Relaxed structures: Ba5Ga2Al3Sn

In Ba5Ga2Al3Sn, one Ga atom in 6 was replaced by Cu, Cd or Tl. All runs used one cell of 33 atoms, in which the atoms and the lattice relaxed.

Ba5Ga2Al3Sn (P-6m2), relaxed in PBEsol:
{"group": "P-6m2", "cell": {"a": 5.911, "c": 10.965}, "sites": [["Al", "3k", 0.1743, 0.3486, 0.5], ["Ba", "1a", 0, 0, 0], ["Ba", "2h", "1/3", "2/3", 0.2015], ["Ba", "2i", "2/3", "1/3", 0.3259], ["Ga", "2g", 0, 0, 0.3181], ["Sn", "1e", "2/3", "1/3", 0]]}

Ba5Ga2Al3Sn (P-6m2), relaxed in HSE06:
{"group": "P-6m2", "cell": {"a": 6.007, "c": 11.168}, "sites": [["Al", "3k", 0.1754, 0.3508, 0.5], ["Ba", "1a", 0, 0, 0], ["Ba", "2h", "1/3", "2/3", 0.2016], ["Ba", "2i", "2/3", "1/3", 0.3276], ["Ga", "2g", 0, 0, 0.3224], ["Sn", "1e", "2/3", "1/3", 0]]}

Ba5Ga2Al3Sn (P-6m2), relaxed in HISS:
{"group": "P-6m2", "cell": {"a": 5.992, "c": 11.163}, "sites": [["Al", "3k", 0.175, 0.35, 0.5], ["Ba", "1a", 0, 0, 0], ["Ba", "2h", "1/3", "2/3", 0.2017], ["Ba", "2i", "2/3", "1/3", 0.3272], ["Ga", "2g", 0, 0, 0.3233], ["Sn", "1e", "2/3", "1/3", 0]]}

Cu substituting for Ga in Ba5Ga2Al3Sn (P-6m2), 1 in 6, relaxed in r2SCAN:
{"group": "P31m", "cell": {"a": 10.458, "c": 11.09}, "sites": [["Al", "3c", 0, 0.8085, 0.5041], ["Al", "6d", 0.1608, 0.6632, 0.5004], ["Ba", "1a", 0, 0, 0.9959], ["Ba", "2b", "1/3", "2/3", 0.001], ["Ba", "3c", 0, 0.3271, 0.3291], ["Ba", "3c", 0, 0.3278, 0.674], ["Ba", "3c", 0, 0.6531, 0.7979], ["Ba", "3c", 0, 0.6565, 0.2024], ["Cu", "1a", 0, 0, 0.6316], ["Ga", "1a", 0, 0, 0.343], ["Ga", "2b", "1/3", "2/3", 0.3206], ["Ga", "2b", "1/3", "2/3", 0.6797], ["Sn", "3c", 0, 0.3318, 0.0006]]}

Cu substituting for Ga in Ba5Ga2Al3Sn (P-6m2), 1 in 6, relaxed in PBEsol:
{"group": "P31m", "cell": {"a": 10.268, "c": 10.892}, "sites": [["Al", "3c", 0, 0.8219, 0.5029], ["Al", "6d", 0.1586, 0.6661, 0.5006], ["Ba", "1a", 0, 0, 0.9961], ["Ba", "2b", "1/3", "2/3", 0.9999], ["Ba", "3c", 0, 0.3303, 0.3288], ["Ba", "3c", 0, 0.3332, 0.6751], ["Ba", "3c", 0, 0.6599, 0.1999], ["Ba", "3c", 0, 0.6641, 0.7982], ["Cu", "1a", 0, 0, 0.6572], ["Ga", "1a", 0, 0, 0.3237], ["Ga", "2b", "1/3", "2/3", 0.3181], ["Ga", "2b", "1/3", "2/3", 0.6825], ["Sn", "3c", 0, 0.3328, 0.0013]]}

Cu substituting for Ga in Ba5Ga2Al3Sn (P-6m2), 1 in 6, relaxed in HSE06:
{"group": "P31m", "cell": {"a": 10.478, "c": 11.084}, "sites": [["Al", "3c", 0, 0.8114, 0.5041], ["Al", "6d", 0.1596, 0.664, 0.5002], ["Ba", "1a", 0, 0, 0.9993], ["Ba", "2b", "1/3", "2/3", 0.0003], ["Ba", "3c", 0, 0.3274, 0.3302], ["Ba", "3c", 0, 0.3307, 0.6725], ["Ba", "3c", 0, 0.6556, 0.7979], ["Ba", "3c", 0, 0.6561, 0.2021], ["Cu", "1a", 0, 0, 0.6396], ["Ga", "1a", 0, 0, 0.3389], ["Ga", "2b", "1/3", "2/3", 0.3202], ["Ga", "2b", "1/3", "2/3", 0.6795], ["Sn", "3c", 0, 0.3317, 0.0001]]}

Cu substituting for Ga in Ba5Ga2Al3Sn (P-6m2), 1 in 6, relaxed in HISS:
{"group": "P31m", "cell": {"a": 10.454, "c": 11.084}, "sites": [["Al", "3c", 0, 0.8109, 0.5039], ["Al", "6d", 0.1604, 0.664, 0.5001], ["Ba", "1a", 0, 0, 0.0011], ["Ba", "2b", "1/3", "2/3", 0.0003], ["Ba", "3c", 0, 0.3272, 0.3297], ["Ba", "3c", 0, 0.3308, 0.6728], ["Ba", "3c", 0, 0.6553, 0.7978], ["Ba", "3c", 0, 0.6557, 0.2024], ["Cu", "1a", 0, 0, 0.6383], ["Ga", "1a", 0, 0, 0.3408], ["Ga", "2b", "1/3", "2/3", 0.3208], ["Ga", "2b", "1/3", "2/3", 0.6788], ["Sn", "3c", 0, 0.3315, 0.9999]]}

Cd substituting for Ga in Ba5Ga2Al3Sn (P-6m2), 1 in 6, relaxed in r2SCAN:
{"group": "P31m", "cell": {"a": 10.513, "c": 11.111}, "sites": [["Al", "3c", 0, 0.7976, 0.4987], ["Al", "6d", 0.1632, 0.6619, 0.4982], ["Ba", "1a", 0, 0, 0.0089], ["Ba", "2b", "1/3", "2/3", 0.9989], ["Ba", "3c", 0, 0.3257, 0.3279], ["Ba", "3c", 0, 0.3338, 0.6727], ["Ba", "3c", 0, 0.6508, 0.2016], ["Ba", "3c", 0, 0.6588, 0.7987], ["Cd", "1a", 0, 0, 0.6602], ["Ga", "1a", 0, 0, 0.3532], ["Ga", "2b", "1/3", "2/3", 0.3167], ["Ga", "2b", "1/3", "2/3", 0.6796], ["Sn", "3c", 0, 0.3316, 0.9998]]}

Cd substituting for Ga in Ba5Ga2Al3Sn (P-6m2), 1 in 6, relaxed in PBEsol:
{"group": "P31m", "cell": {"a": 10.309, "c": 10.932}, "sites": [["Al", "3c", 0, 0.8148, 0.4978], ["Al", "6d", 0.1604, 0.6655, 0.4987], ["Ba", "1a", 0, 0, 0.0099], ["Ba", "2b", "1/3", "2/3", 0.9992], ["Ba", "3c", 0, 0.3303, 0.3272], ["Ba", "3c", 0, 0.337, 0.6728], ["Ba", "3c", 0, 0.6588, 0.1998], ["Ba", "3c", 0, 0.6635, 0.801], ["Cd", "1a", 0, 0, 0.683], ["Ga", "1a", 0, 0, 0.3273], ["Ga", "2b", "1/3", "2/3", 0.3156], ["Ga", "2b", "1/3", "2/3", 0.6819], ["Sn", "3c", 0, 0.3329, 0.9995]]}

Cd substituting for Ga in Ba5Ga2Al3Sn (P-6m2), 1 in 6, relaxed in HSE06:
{"group": "P31m", "cell": {"a": 10.546, "c": 11.093}, "sites": [["Al", "3c", 0, 0.7973, 0.4989], ["Al", "6d", 0.1621, 0.6614, 0.4981], ["Ba", "1a", 0, 0, 0.0092], ["Ba", "2b", "1/3", "2/3", 0.9988], ["Ba", "3c", 0, 0.3255, 0.3293], ["Ba", "3c", 0, 0.3338, 0.6711], ["Ba", "3c", 0, 0.6499, 0.2015], ["Ba", "3c", 0, 0.6575, 0.799], ["Cd", "1a", 0, 0, 0.6599], ["Ga", "1a", 0, 0, 0.3537], ["Ga", "2b", "1/3", "2/3", 0.316], ["Ga", "2b", "1/3", "2/3", 0.6802], ["Sn", "3c", 0, 0.3313, 0.9996]]}

Cd substituting for Ga in Ba5Ga2Al3Sn (P-6m2), 1 in 6, relaxed in HISS:
{"group": "P31m", "cell": {"a": 10.527, "c": 11.086}, "sites": [["Al", "3c", 0, 0.796, 0.499], ["Al", "6d", 0.163, 0.6613, 0.4981], ["Ba", "1a", 0, 0, 0.0085], ["Ba", "2b", "1/3", "2/3", 0.9989], ["Ba", "3c", 0, 0.3252, 0.3291], ["Ba", "3c", 0, 0.3335, 0.6714], ["Ba", "3c", 0, 0.6492, 0.2016], ["Ba", "3c", 0, 0.6566, 0.7987], ["Cd", "1a", 0, 0, 0.6572], ["Ga", "1a", 0, 0, 0.3567], ["Ga", "2b", "1/3", "2/3", 0.3165], ["Ga", "2b", "1/3", "2/3", 0.6797], ["Sn", "3c", 0, 0.3311, 0.9998]]}

Tl substituting for Ga in Ba5Ga2Al3Sn (P-6m2), 1 in 6, relaxed in r2SCAN:
{"group": "P31m", "cell": {"a": 10.428, "c": 11.207}, "sites": [["Al", "3c", 0, 0.817, 0.4965], ["Al", "6d", 0.1598, 0.6658, 0.4987], ["Ba", "1a", 0, 0, 0.0072], ["Ba", "2b", "1/3", "2/3", 0.0001], ["Ba", "3c", 0, 0.332, 0.3256], ["Ba", "3c", 0, 0.3364, 0.6728], ["Ba", "3c", 0, 0.6629, 0.7994], ["Ba", "3c", 0, 0.664, 0.2026], ["Ga", "1a", 0, 0, 0.3279], ["Ga", "2b", "1/3", "2/3", 0.3216], ["Ga", "2b", "1/3", "2/3", 0.6761], ["Sn", "3c", 0, 0.3338, 0.9994], ["Tl", "1a", 0, 0, 0.6883]]}

Tl substituting for Ga in Ba5Ga2Al3Sn (P-6m2), 1 in 6, relaxed in PBEsol:
{"group": "P31m", "cell": {"a": 10.284, "c": 10.995}, "sites": [["Al", "3c", 0, 0.8193, 0.4964], ["Al", "6d", 0.1598, 0.6662, 0.4988], ["Ba", "1a", 0, 0, 0.0083], ["Ba", "2b", "1/3", "2/3", 0], ["Ba", "3c", 0, 0.3324, 0.3255], ["Ba", "3c", 0, 0.3366, 0.6728], ["Ba", "3c", 0, 0.6619, 0.8001], ["Ba", "3c", 0, 0.6642, 0.2018], ["Ga", "1a", 0, 0, 0.3218], ["Ga", "2b", "1/3", "2/3", 0.3169], ["Ga", "2b", "1/3", "2/3", 0.6809], ["Sn", "3c", 0, 0.3338, 0.9992], ["Tl", "1a", 0, 0, 0.694]]}

Tl substituting for Ga in Ba5Ga2Al3Sn (P-6m2), 1 in 6, relaxed in HSE06:
{"group": "P31m", "cell": {"a": 10.448, "c": 11.198}, "sites": [["Al", "3c", 0, 0.8177, 0.4965], ["Al", "6d", 0.1589, 0.6659, 0.4988], ["Ba", "1a", 0, 0, 0.007], ["Ba", "2b", "1/3", "2/3", 0], ["Ba", "3c", 0, 0.3321, 0.3271], ["Ba", "3c", 0, 0.3365, 0.6714], ["Ba", "3c", 0, 0.6636, 0.8], ["Ba", "3c", 0, 0.6644, 0.202], ["Ga", "1a", 0, 0, 0.326], ["Ga", "2b", "1/3", "2/3", 0.321], ["Ga", "2b", "1/3", "2/3", 0.6768], ["Sn", "3c", 0, 0.3338, 0.9995], ["Tl", "1a", 0, 0, 0.6886]]}

Tl substituting for Ga in Ba5Ga2Al3Sn (P-6m2), 1 in 6, relaxed in HISS:
{"group": "P31m", "cell": {"a": 10.42, "c": 11.194}, "sites": [["Al", "3c", 0, 0.8183, 0.4965], ["Al", "6d", 0.1593, 0.6661, 0.4988], ["Ba", "1a", 0, 0, 0.0066], ["Ba", "2b", "1/3", "2/3", 0.0001], ["Ba", "3c", 0, 0.3322, 0.3267], ["Ba", "3c", 0, 0.3366, 0.6719], ["Ba", "3c", 0, 0.6636, 0.7999], ["Ba", "3c", 0, 0.6646, 0.2021], ["Ga", "1a", 0, 0, 0.3266], ["Ga", "2b", "1/3", "2/3", 0.322], ["Ga", "2b", "1/3", "2/3", 0.6759], ["Sn", "3c", 0, 0.3338, 0.9996], ["Tl", "1a", 0, 0, 0.6877]]}
